Triclinic Mg4Pb4TeS3Se4 from first principles

This crystal was modelled from MgPbSSe (C2/m; itself made from PbSe by substitution) by replacing 25% of the S by Te in an ordered pattern.

Structure relaxed by HSE06 in the program VASP. Relaxed separately: r2SCAN (VASP) and the machine-learned potential SevenNet-l3i5.

Computing times, on virtual CPUs of a shared Intel Xeon server
Method | k-points | One run
HSE06 (VASP) | 2×2×2 | 5.1 min on 12 CPUs
r2SCAN (VASP) | 4×4×4 | 3 min on 12 CPUs
LAK (VASP) | 4×4×4 | 9.4 min on 4 CPUs
r2SCANh (VASP) | 2×2×2 | 4.3 min on 8 CPUs
SevenNet-l3i5 | n/a | under 1 s on 1 CPU
One run is the wall time to compute the 16-atom cell from scratch, at fixed geometry with those k-points, plus any analysis of its bands, orbitals and charges, which differs between methods. Semilocal runs correct the energies, forces and stresses of HSE06 (VASP) for a coarse k-mesh, and a single run's time leaves them out.

Spin-orbit coupling is left out of the properties listed below, though the crystal holds Pb and Te. The formation energy's elemental references include the S8 molecule. The HSE06 k-mesh is coarse, which can put its gap about 0.05 eV off.

Triclinic, P1 (No. 1), with a = 7.223 Å, b = 8.091 Å, c = 8.192 Å, α = 119.5°, β = 106.9°, γ = 90.2°
Mg (0.993, 0.009, 0.983), (0.001, 0.507, 0.504), (0.990, 0.007, 0.523), (0.009, 0.462, 0.958)
Te (0.205, 0.863, 0.236)
S (0.203, 0.359, 0.720), (0.787, 0.134, 0.765), (0.782, 0.643, 0.288)
Se (0.224, 0.876, 0.751), (0.216, 0.372, 0.237), (0.770, 0.131, 0.256), (0.791, 0.630, 0.766)
Pb (0.519, 0.749, 0.503), (0.503, 0.258, 0.004), (0.495, 0.255, 0.501), (0.510, 0.745, 0.004)

Band gap (eV): HSE06 gives 1.29, r2SCAN gives 1.09
Formation energy (eV/atom): HSE06 gives −0.919, r2SCAN gives −0.998, SevenNet-l3i5 gives −0.839
Volume per atom (Å³): HSE06 gives 24.53, r2SCAN gives 24.60, SevenNet-l3i5 gives 25.22
Bulk modulus (GPa): SevenNet-l3i5 gives 45

In HSE06 the gap is direct in this ordered cell. PBEsol in the program VASP disagrees on the band gap, giving 0.65 eV.

At 0 K, SevenNet-l3i5 finds no imaginary vibration at the zone centre. Its HSE06 energy of mixing from MgPbSSe and MgPbTeSe in the C2/m structure is +9 meV/atom.